Relaxed structures: GeO2

In GeO2, one Ge atom in 8 was replaced by Pt, Au or Pb. All runs used one cell of 24 atoms, in which the atoms and the lattice relaxed.

GeO2 (P42/mnm), relaxed in SOGGA (VASP):
{"group": "P4_2/mnm", "cell": {"a": 4.416, "c": 2.882}, "sites": [["Ge", "2a", 0, 0, 0], ["O", "4g", 0.1939, 0.1939, 0.5]]}

GeO2 (P42/mnm), relaxed in r2SCAN+rVV10 (our DFT code):
{"group": "P4_2/mnm", "cell": {"a": 4.397, "c": 2.869}, "sites": [["Ge", "2a", 0, 0, 0], ["O", "4g", 0.1943, 0.1943, 0.5]]}

Pt substituting for Ge in GeO2 (P42/mnm), 1 in 8, relaxed in r2SCAN (our DFT code):
{"group": "Immm", "cell": {"a": 6.258, "b": 6.276, "c": 11.631}, "sites": [["Ge", "2c", 0, 0, 0.5], ["Ge", "4i", 0, 0, 0.2535], ["Ge", "4j", 0, 0.5, 0.1267], ["Ge", "4j", 0, 0.5, 0.3744], ["O", "4g", 0, 0.3143, 0], ["O", "4h", 0, 0.3079, 0.5], ["O", "8l", 0, 0.3064, 0.2498], ["O", "8m", 0.1933, 0, 0.3762], ["O", "8m", 0.1977, 0, 0.1329], ["Pt", "2a", 0, 0, 0]]}

Pt substituting for Ge in GeO2 (P42/mnm), 1 in 8, relaxed in PBEsol (our DFT code):
{"group": "Immm", "cell": {"a": 6.277, "b": 6.29, "c": 11.686}, "sites": [["Ge", "2c", 0, 0, 0.5], ["Ge", "4i", 0, 0, 0.2534], ["Ge", "4j", 0, 0.5, 0.1266], ["Ge", "4j", 0, 0.5, 0.3746], ["O", "4g", 0, 0.3135, 0], ["O", "4h", 0, 0.3079, 0.5], ["O", "8l", 0, 0.3068, 0.25], ["O", "8m", 0.1932, 0, 0.3762], ["O", "8m", 0.1967, 0, 0.1321], ["Pt", "2a", 0, 0, 0]]}

Pt substituting for Ge in GeO2 (P42/mnm), 1 in 8, relaxed in SOGGA (VASP):
{"group": "Immm", "cell": {"a": 6.26, "b": 6.275, "c": 11.675}, "sites": [["Ge", "2c", 0, 0, 0.5], ["Ge", "4i", 0, 0, 0.2534], ["Ge", "4j", 0, 0.5, 0.1267], ["Ge", "4j", 0, 0.5, 0.3746], ["O", "4g", 0, 0.3137, 0], ["O", "4h", 0, 0.3078, 0.5], ["O", "8l", 0, 0.3066, 0.25], ["O", "8m", 0.1933, 0, 0.3761], ["O", "8m", 0.197, 0, 0.1322], ["Pt", "2a", 0, 0, 0]]}

Pt substituting for Ge in GeO2 (P42/mnm), 1 in 8, relaxed in r2SCAN+rVV10 (our DFT code):
{"group": "Immm", "cell": {"a": 6.238, "b": 6.258, "c": 11.624}, "sites": [["Ge", "2c", 0, 0, 0.5], ["Ge", "4i", 0, 0, 0.2535], ["Ge", "4j", 0, 0.5, 0.1267], ["Ge", "4j", 0, 0.5, 0.3745], ["O", "4g", 0, 0.3143, 0], ["O", "4h", 0, 0.3075, 0.5], ["O", "8l", 0, 0.3061, 0.2498], ["O", "8m", 0.1936, 0, 0.3762], ["O", "8m", 0.198, 0, 0.1328], ["Pt", "2a", 0, 0, 0]]}

Pt substituting for Ge in GeO2 (P42/mnm), 1 in 8, relaxed in HSE06 (our DFT code):
{"group": "Immm", "cell": {"a": 6.252, "b": 6.267, "c": 11.593}, "sites": [["Ge", "2c", 0, 0, 0.5], ["Ge", "4i", 0, 0, 0.2534], ["Ge", "4j", 0, 0.5, 0.1266], ["Ge", "4j", 0, 0.5, 0.3744], ["O", "4g", 0, 0.3137, 0], ["O", "4h", 0, 0.3081, 0.5], ["O", "8l", 0, 0.3068, 0.2498], ["O", "8m", 0.193, 0, 0.3762], ["O", "8m", 0.1971, 0, 0.1323], ["Pt", "2a", 0, 0, 0]]}

Au substituting for Ge in GeO2 (P42/mnm), 1 in 8, spin-polarized, relaxed in r2SCAN (our DFT code):
{"group": "Immm", "cell": {"a": 6.313, "b": 6.417, "c": 11.557}, "sites": [["Au", "2a", 0, 0, 0], ["Ge", "2c", 0, 0, 0.5], ["Ge", "4i", 0, 0, 0.2546], ["Ge", "4j", 0, 0.5, 0.1263], ["Ge", "4j", 0, 0.5, 0.3741], ["O", "4g", 0, 0.3246, 0], ["O", "4h", 0, 0.3101, 0.5], ["O", "8l", 0, 0.308, 0.2498], ["O", "8m", 0.1913, 0, 0.376], ["O", "8m", 0.1978, 0, 0.1344]]}

Au substituting for Ge in GeO2 (P42/mnm), 1 in 8, spin-polarized, relaxed in PBEsol (our DFT code):
{"group": "Immm", "cell": {"a": 6.336, "b": 6.435, "c": 11.607}, "sites": [["Au", "2a", 0, 0, 0], ["Ge", "2c", 0, 0, 0.5], ["Ge", "4i", 0, 0, 0.2545], ["Ge", "4j", 0, 0.5, 0.1263], ["Ge", "4j", 0, 0.5, 0.3743], ["O", "4g", 0, 0.3237, 0], ["O", "4h", 0, 0.3102, 0.5], ["O", "8l", 0, 0.3083, 0.2499], ["O", "8m", 0.1912, 0, 0.376], ["O", "8m", 0.1969, 0, 0.1338]]}

Au substituting for Ge in GeO2 (P42/mnm), 1 in 8, spin-polarized, relaxed in SOGGA (VASP):
{"group": "Immm", "cell": {"a": 6.317, "b": 6.41, "c": 11.604}, "sites": [["Au", "2a", 0, 0, 0], ["Ge", "2c", 0, 0, 0.5], ["Ge", "4i", 0, 0, 0.2545], ["Ge", "4j", 0, 0.5, 0.1263], ["Ge", "4j", 0, 0.5, 0.3743], ["O", "4g", 0, 0.3233, 0], ["O", "4h", 0, 0.3098, 0.5], ["O", "8l", 0, 0.3079, 0.2499], ["O", "8m", 0.1915, 0, 0.376], ["O", "8m", 0.1974, 0, 0.134]]}

Au substituting for Ge in GeO2 (P42/mnm), 1 in 8, spin-polarized, relaxed in r2SCAN+rVV10 (our DFT code):
{"group": "Immm", "cell": {"a": 6.291, "b": 6.393, "c": 11.552}, "sites": [["Au", "2a", 0, 0, 0], ["Ge", "2c", 0, 0, 0.5], ["Ge", "4i", 0, 0, 0.2546], ["Ge", "4j", 0, 0.5, 0.1263], ["Ge", "4j", 0, 0.5, 0.3742], ["O", "4g", 0, 0.3242, 0], ["O", "4h", 0, 0.3096, 0.5], ["O", "8l", 0, 0.3075, 0.2498], ["O", "8m", 0.1918, 0, 0.376], ["O", "8m", 0.1982, 0, 0.1344]]}

Pb substituting for Ge in GeO2 (P42/mnm), 1 in 8, relaxed in r2SCAN (our DFT code):
{"group": "Immm", "cell": {"a": 6.318, "b": 6.397, "c": 11.727}, "sites": [["Ge", "2c", 0, 0, 0.5], ["Ge", "4i", 0, 0, 0.256], ["Ge", "4j", 0, 0.5, 0.1269], ["Ge", "4j", 0, 0.5, 0.3714], ["O", "4g", 0, 0.3229, 0], ["O", "4h", 0, 0.3109, 0.5], ["O", "8l", 0, 0.3059, 0.2477], ["O", "8m", 0.1918, 0, 0.3775], ["O", "8m", 0.2047, 0, 0.1409], ["Pb", "2a", 0, 0, 0]]}

Pb substituting for Ge in GeO2 (P42/mnm), 1 in 8, relaxed in PBEsol (our DFT code):
{"group": "Immm", "cell": {"a": 6.345, "b": 6.42, "c": 11.778}, "sites": [["Ge", "2c", 0, 0, 0.5], ["Ge", "4i", 0, 0, 0.256], ["Ge", "4j", 0, 0.5, 0.127], ["Ge", "4j", 0, 0.5, 0.3716], ["O", "4g", 0, 0.3231, 0], ["O", "4h", 0, 0.3111, 0.5], ["O", "8l", 0, 0.3062, 0.2478], ["O", "8m", 0.1916, 0, 0.3775], ["O", "8m", 0.2043, 0, 0.1408], ["Pb", "2a", 0, 0, 0]]}

Pb substituting for Ge in GeO2 (P42/mnm), 1 in 8, relaxed in SOGGA (VASP):
{"group": "Immm", "cell": {"a": 6.326, "b": 6.402, "c": 11.769}, "sites": [["Ge", "2c", 0, 0, 0.5], ["Ge", "4i", 0, 0, 0.256], ["Ge", "4j", 0, 0.5, 0.1271], ["Ge", "4j", 0, 0.5, 0.3716], ["O", "4g", 0, 0.3231, 0], ["O", "4h", 0, 0.3109, 0.5], ["O", "8l", 0, 0.3059, 0.2478], ["O", "8m", 0.1918, 0, 0.3774], ["O", "8m", 0.2045, 0, 0.1408], ["Pb", "2a", 0, 0, 0]]}

Pb substituting for Ge in GeO2 (P42/mnm), 1 in 8, relaxed in r2SCAN+rVV10 (our DFT code):
{"group": "Immm", "cell": {"a": 6.296, "b": 6.374, "c": 11.724}, "sites": [["Ge", "2c", 0, 0, 0.5], ["Ge", "4i", 0, 0, 0.256], ["Ge", "4j", 0, 0.5, 0.127], ["Ge", "4j", 0, 0.5, 0.3714], ["O", "4g", 0, 0.3227, 0], ["O", "4h", 0, 0.3104, 0.5], ["O", "8l", 0, 0.3054, 0.2477], ["O", "8m", 0.1922, 0, 0.3774], ["O", "8m", 0.205, 0, 0.1409], ["Pb", "2a", 0, 0, 0]]}

Pb substituting for Ge in GeO2 (P42/mnm), 1 in 8, relaxed in HSE06 (our DFT code):
{"group": "Immm", "cell": {"a": 6.313, "b": 6.39, "c": 11.685}, "sites": [["Ge", "2c", 0, 0, 0.5], ["Ge", "4i", 0, 0, 0.256], ["Ge", "4j", 0, 0.5, 0.1268], ["Ge", "4j", 0, 0.5, 0.3715], ["O", "4g", 0, 0.3225, 0], ["O", "4h", 0, 0.3112, 0.5], ["O", "8l", 0, 0.3064, 0.2477], ["O", "8m", 0.1914, 0, 0.3775], ["O", "8m", 0.2041, 0, 0.1405], ["Pb", "2a", 0, 0, 0]]}
